Relaxed structures: PdNiGe

A uniaxial stress strained PdNiGe along [001]. Positive strain is tensile. The atoms and the rest of the lattice relaxed, so that the only stress is the imposed one.

PdNiGe (P4/nmm), relaxed in LDA (VASP):
{"group": "P4/nmm", "origin": 2, "cell": {"a": 3.554, "c": 6.154}, "sites": [["Ge", "2c", 0.25, 0.25, 0.2452], ["Ni", "2a", 0.25, 0.75, 0], ["Pd", "2c", 0.25, 0.25, 0.64]]}

PdNiGe (P4/nmm), relaxed in rMS-RPBEl (VASP):
{"group": "P4/nmm", "origin": 2, "cell": {"a": 3.593, "c": 6.232}, "sites": [["Ge", "2c", 0.25, 0.25, 0.246], ["Ni", "2a", 0.25, 0.75, 0], ["Pd", "2c", 0.25, 0.25, 0.64]]}

PdNiGe (P4/nmm), -1% uniaxial strain along [001], relaxed in r2SCAN (our DFT code):
{"group": "P4/nmm", "origin": 2, "cell": {"a": 3.623, "c": 6.152}, "sites": [["Ge", "2c", 0.25, 0.25, 0.2438], ["Ni", "2a", 0.25, 0.75, 0], ["Pd", "2c", 0.25, 0.25, 0.641]]}

PdNiGe (P4/nmm), -1% uniaxial strain along [001], relaxed in PBEsol (our DFT code):
{"group": "P4/nmm", "origin": 2, "cell": {"a": 3.596, "c": 6.144}, "sites": [["Ge", "2c", 0.25, 0.25, 0.2455], ["Ni", "2a", 0.25, 0.75, 0], ["Pd", "2c", 0.25, 0.25, 0.6413]]}

PdNiGe (P4/nmm), -1% uniaxial strain along [001], relaxed in LDA (VASP):
{"group": "P4/nmm", "origin": 2, "cell": {"a": 3.567, "c": 6.093}, "sites": [["Ge", "2c", 0.25, 0.25, 0.245], ["Ni", "2a", 0.25, 0.75, 0], ["Pd", "2c", 0.25, 0.25, 0.6413]]}

PdNiGe (P4/nmm), -1% uniaxial strain along [001], relaxed in rMS-RPBEl (VASP):
{"group": "P4/nmm", "origin": 2, "cell": {"a": 3.607, "c": 6.17}, "sites": [["Ge", "2c", 0.25, 0.25, 0.2457], ["Ni", "2a", 0.25, 0.75, 0], ["Pd", "2c", 0.25, 0.25, 0.6412]]}

PdNiGe (P4/nmm), -1% uniaxial strain along [001], relaxed in r2SCAN+rVV10 (our DFT code):
{"group": "P4/nmm", "origin": 2, "cell": {"a": 3.607, "c": 6.136}, "sites": [["Ge", "2c", 0.25, 0.25, 0.2442], ["Ni", "2a", 0.25, 0.75, 0], ["Pd", "2c", 0.25, 0.25, 0.6411]]}

PdNiGe (P4/nmm), -1% uniaxial strain along [001], relaxed in HSE06 (our DFT code):
{"group": "P4/nmm", "origin": 2, "cell": {"a": 3.604, "c": 6.164}, "sites": [["Ge", "2c", 0.25, 0.25, 0.2428], ["Ni", "2a", 0.25, 0.75, 0], ["Pd", "2c", 0.25, 0.25, 0.6389]]}

PdNiGe (P4/nmm), -0.5% uniaxial strain along [001], relaxed in r2SCAN (our DFT code):
{"group": "P4/nmm", "origin": 2, "cell": {"a": 3.616, "c": 6.183}, "sites": [["Ge", "2c", 0.25, 0.25, 0.2439], ["Ni", "2a", 0.25, 0.75, 0], ["Pd", "2c", 0.25, 0.25, 0.6404]]}

PdNiGe (P4/nmm), -0.5% uniaxial strain along [001], relaxed in PBEsol (our DFT code):
{"group": "P4/nmm", "origin": 2, "cell": {"a": 3.589, "c": 6.175}, "sites": [["Ge", "2c", 0.25, 0.25, 0.2456], ["Ni", "2a", 0.25, 0.75, 0], ["Pd", "2c", 0.25, 0.25, 0.6407]]}

PdNiGe (P4/nmm), -0.5% uniaxial strain along [001], relaxed in LDA (VASP):
{"group": "P4/nmm", "origin": 2, "cell": {"a": 3.561, "c": 6.124}, "sites": [["Ge", "2c", 0.25, 0.25, 0.2451], ["Ni", "2a", 0.25, 0.75, 0], ["Pd", "2c", 0.25, 0.25, 0.6406]]}

PdNiGe (P4/nmm), -0.5% uniaxial strain along [001], relaxed in rMS-RPBEl (VASP):
{"group": "P4/nmm", "origin": 2, "cell": {"a": 3.6, "c": 6.201}, "sites": [["Ge", "2c", 0.25, 0.25, 0.2458], ["Ni", "2a", 0.25, 0.75, 0], ["Pd", "2c", 0.25, 0.25, 0.6406]]}

PdNiGe (P4/nmm), -0.5% uniaxial strain along [001], relaxed in r2SCAN+rVV10 (our DFT code):
{"group": "P4/nmm", "origin": 2, "cell": {"a": 3.6, "c": 6.167}, "sites": [["Ge", "2c", 0.25, 0.25, 0.2443], ["Ni", "2a", 0.25, 0.75, 0], ["Pd", "2c", 0.25, 0.25, 0.6405]]}

PdNiGe (P4/nmm), -0.5% uniaxial strain along [001], relaxed in HSE06 (our DFT code):
{"group": "P4/nmm", "origin": 2, "cell": {"a": 3.598, "c": 6.196}, "sites": [["Ge", "2c", 0.25, 0.25, 0.243], ["Ni", "2a", 0.25, 0.75, 0], ["Pd", "2c", 0.25, 0.25, 0.6384]]}

PdNiGe (P4/nmm), +0.5% uniaxial strain along [001], relaxed in r2SCAN (our DFT code):
{"group": "P4/nmm", "origin": 2, "cell": {"a": 3.603, "c": 6.245}, "sites": [["Ge", "2c", 0.25, 0.25, 0.2441], ["Ni", "2a", 0.25, 0.75, 0], ["Pd", "2c", 0.25, 0.25, 0.6392]]}

PdNiGe (P4/nmm), +0.5% uniaxial strain along [001], relaxed in PBEsol (our DFT code):
{"group": "P4/nmm", "origin": 2, "cell": {"a": 3.577, "c": 6.237}, "sites": [["Ge", "2c", 0.25, 0.25, 0.2457], ["Ni", "2a", 0.25, 0.75, 0], ["Pd", "2c", 0.25, 0.25, 0.6394]]}

PdNiGe (P4/nmm), +0.5% uniaxial strain along [001], relaxed in LDA (VASP):
{"group": "P4/nmm", "origin": 2, "cell": {"a": 3.548, "c": 6.185}, "sites": [["Ge", "2c", 0.25, 0.25, 0.2453], ["Ni", "2a", 0.25, 0.75, 0], ["Pd", "2c", 0.25, 0.25, 0.6393]]}

PdNiGe (P4/nmm), +0.5% uniaxial strain along [001], relaxed in rMS-RPBEl (VASP):
{"group": "P4/nmm", "origin": 2, "cell": {"a": 3.587, "c": 6.264}, "sites": [["Ge", "2c", 0.25, 0.25, 0.2462], ["Ni", "2a", 0.25, 0.75, 0], ["Pd", "2c", 0.25, 0.25, 0.6394]]}

PdNiGe (P4/nmm), +0.5% uniaxial strain along [001], relaxed in r2SCAN+rVV10 (our DFT code):
{"group": "P4/nmm", "origin": 2, "cell": {"a": 3.588, "c": 6.229}, "sites": [["Ge", "2c", 0.25, 0.25, 0.2445], ["Ni", "2a", 0.25, 0.75, 0], ["Pd", "2c", 0.25, 0.25, 0.6393]]}

PdNiGe (P4/nmm), +0.5% uniaxial strain along [001], relaxed in HSE06 (our DFT code):
{"group": "P4/nmm", "origin": 2, "cell": {"a": 3.585, "c": 6.258}, "sites": [["Ge", "2c", 0.25, 0.25, 0.2432], ["Ni", "2a", 0.25, 0.75, 0], ["Pd", "2c", 0.25, 0.25, 0.6375]]}

PdNiGe (P4/nmm), +1% uniaxial strain along [001], relaxed in r2SCAN (our DFT code):
{"group": "P4/nmm", "origin": 2, "cell": {"a": 3.597, "c": 6.276}, "sites": [["Ge", "2c", 0.25, 0.25, 0.2441], ["Ni", "2a", 0.25, 0.75, 0], ["Pd", "2c", 0.25, 0.25, 0.6387]]}

PdNiGe (P4/nmm), +1% uniaxial strain along [001], relaxed in PBEsol (our DFT code):
{"group": "P4/nmm", "origin": 2, "cell": {"a": 3.57, "c": 6.268}, "sites": [["Ge", "2c", 0.25, 0.25, 0.2458], ["Ni", "2a", 0.25, 0.75, 0], ["Pd", "2c", 0.25, 0.25, 0.6388]]}

PdNiGe (P4/nmm), +1% uniaxial strain along [001], relaxed in LDA (VASP):
{"group": "P4/nmm", "origin": 2, "cell": {"a": 3.542, "c": 6.216}, "sites": [["Ge", "2c", 0.25, 0.25, 0.2453], ["Ni", "2a", 0.25, 0.75, 0], ["Pd", "2c", 0.25, 0.25, 0.6387]]}

PdNiGe (P4/nmm), +1% uniaxial strain along [001], relaxed in rMS-RPBEl (VASP):
{"group": "P4/nmm", "origin": 2, "cell": {"a": 3.58, "c": 6.295}, "sites": [["Ge", "2c", 0.25, 0.25, 0.2465], ["Ni", "2a", 0.25, 0.75, 0], ["Pd", "2c", 0.25, 0.25, 0.6389]]}

PdNiGe (P4/nmm), +1% uniaxial strain along [001], relaxed in r2SCAN+rVV10 (our DFT code):
{"group": "P4/nmm", "origin": 2, "cell": {"a": 3.581, "c": 6.26}, "sites": [["Ge", "2c", 0.25, 0.25, 0.2445], ["Ni", "2a", 0.25, 0.75, 0], ["Pd", "2c", 0.25, 0.25, 0.6387]]}

PdNiGe (P4/nmm), +1% uniaxial strain along [001], relaxed in HSE06 (our DFT code):
{"group": "P4/nmm", "origin": 2, "cell": {"a": 3.579, "c": 6.289}, "sites": [["Ge", "2c", 0.25, 0.25, 0.2432], ["Ni", "2a", 0.25, 0.75, 0], ["Pd", "2c", 0.25, 0.25, 0.637]]}

PdNiGe (P4/nmm), +1% uniaxial strain along [001], relaxed in rev-vdW-DF2 (CP2K):
{"group": "P4/nmm", "origin": 2, "cell": {"a": 3.63, "c": 6.352}, "sites": [["Ge", "2c", 0.25, 0.25, 0.2451], ["Ni", "2a", 0.25, 0.75, 0], ["Pd", "2c", 0.25, 0.25, 0.6394]]}

PdNiGe (P4/nmm), +1% uniaxial strain along [001], other dimensions held, relaxed in r2SCAN (our DFT code):
{"group": "P4/nmm", "origin": 2, "cell": {"a": 3.61, "c": 6.276}, "sites": [["Ge", "2c", 0.25, 0.25, 0.2439], ["Ni", "2a", 0.25, 0.75, 0], ["Pd", "2c", 0.25, 0.25, 0.6389]]}

PdNiGe (P4/nmm), +1% uniaxial strain along [001], other dimensions held, relaxed in PBEsol (our DFT code):
{"group": "P4/nmm", "origin": 2, "cell": {"a": 3.583, "c": 6.268}, "sites": [["Ge", "2c", 0.25, 0.25, 0.2456], ["Ni", "2a", 0.25, 0.75, 0], ["Pd", "2c", 0.25, 0.25, 0.639]]}

PdNiGe (P4/nmm), +1% uniaxial strain along [001], other dimensions held, relaxed in LDA (VASP):
{"group": "P4/nmm", "origin": 2, "cell": {"a": 3.554, "c": 6.216}, "sites": [["Ge", "2c", 0.25, 0.25, 0.2451], ["Ni", "2a", 0.25, 0.75, 0], ["Pd", "2c", 0.25, 0.25, 0.6389]]}

PdNiGe (P4/nmm), +1% uniaxial strain along [001], other dimensions held, relaxed in rMS-RPBEl (VASP):
{"group": "P4/nmm", "origin": 2, "cell": {"a": 3.593, "c": 6.295}, "sites": [["Ge", "2c", 0.25, 0.25, 0.2463], ["Ni", "2a", 0.25, 0.75, 0], ["Pd", "2c", 0.25, 0.25, 0.6391]]}

PdNiGe (P4/nmm), +1% uniaxial strain along [001], other dimensions held, relaxed in r2SCAN+rVV10 (our DFT code):
{"group": "P4/nmm", "origin": 2, "cell": {"a": 3.594, "c": 6.26}, "sites": [["Ge", "2c", 0.25, 0.25, 0.2443], ["Ni", "2a", 0.25, 0.75, 0], ["Pd", "2c", 0.25, 0.25, 0.6389]]}

PdNiGe (P4/nmm), +1% uniaxial strain along [001], other dimensions held, relaxed in HSE06 (our DFT code):
{"group": "P4/nmm", "origin": 2, "cell": {"a": 3.591, "c": 6.289}, "sites": [["Ge", "2c", 0.25, 0.25, 0.243], ["Ni", "2a", 0.25, 0.75, 0], ["Pd", "2c", 0.25, 0.25, 0.6372]]}
